Computed properties of BaSr2HfSn2O9 (P3m1)

This crystal was modelled from Ba3TiSn2O9 (P-3m1) by replacing 66.7% of the Ba by Sr in an ordered pattern, then replacing Ti by Hf.

The geometry is from r2SCAN (our DFT code, 500 eV cutoff) under symmetry constraints. Single-point runs followed with G0W0@r2SCAN (VASP). Values from PBEsol (our DFT code) follow a separate relaxation.

Computing times, on virtual CPUs of a shared AMD EPYC server
Method | k-points | One run
r2SCAN (our DFT code) | 7×7×5 | 2.4 min on 1 CPU
PBEsol (our DFT code) | 7×7×5 | 92 s on 1 CPU
SCAN (VASP) | 7×7×5 | not given
mTASK (VASP) | 7×7×5 | not given
DD-RSH-CAM (our DFT code) | 4×4×3 | 1.8 min on 2 CPUs
HSE06 (our DFT code) | 7×7×5 | 81 s on 8 CPUs
G0W0@r2SCAN (VASP) | 3×3×2 | not given
evGW0@r2SCAN (VASP) | 2×2×2 | not given
G0W0+BSE (VASP) | 5×5×3 | not given
One run is the wall time to compute the 15-atom cell from scratch, at fixed geometry with those k-points, plus any analysis of its bands, orbitals and charges, which differs between methods. One run of DD-RSH-CAM (our DFT code) leaves out the run for its permittivity. The time of a method with +BSE in its name includes its semilocal bands and screening, but not the run whose gap it borrows.

A machine-learned potential finds that this structure, once disturbed, distorts and gains at least 8 meV per atom. The G0W0@r2SCAN gap is rough, as its basis and k-mesh aren't fully converged.

The crystal is trigonal (P3m1). Its primitive cell in POSCAR format:
BaSr2HfSn2O9
1.0
5.8023 0 0
-2.9012 5.025 0
0 0 7.0998
O Hf Sn Sr Ba
9 1 2 2 1
Direct
0.5024 0.0047 0.995
0.9953 0.4976 0.995
0.5024 0.4976 0.995
0.1658 0.8342 0.6711
0.8331 0.1669 0.3316
0.1658 0.3316 0.6711
0.8331 0.6662 0.3316
0.6684 0.8342 0.6711
0.3338 0.1669 0.3316
0 0 0.5005
0.3333 0.6667 0.8336
0.6667 0.3333 0.167
0 0 0.9954
0.6667 0.3333 0.6792
0.3333 0.6667 0.3313

Band gap (eV): r2SCAN gives 3.68, G0W0@r2SCAN gives 5.03, PBEsol gives 2.90
Formation energy (eV/atom): r2SCAN gives −2.859, PBEsol gives −2.671
Volume per atom (Å³): r2SCAN gives 13.80, PBEsol gives 13.72
Harmonic-mean electron mass (m_e): r2SCAN gives 0.322, PBEsol gives 0.300

In r2SCAN the gap is indirect; the valence edge is mainly O p; the conduction edge is mainly Sn s and O s. The self-consistent evGW0@r2SCAN in the program VASP gives a band gap of 5.19 eV. Excitons were added by the Bethe-Salpeter equation (G0W0+BSE, in VASP), on PBEsol bands moved rigidly to the gap of G0W0@r2SCAN. The equation's k-mesh and limited bands can put its refractive index 5% off, or 10% near the absorption edge. Too narrow a borrowed gap puts the excitons too low by as much, and an index too high. In G0W0+BSE, the mean refractive index at 589 nm is 2.05.

At 0 K, r2SCAN finds it unstable, with imaginary vibration at the zone centre (down to 100i cm⁻¹).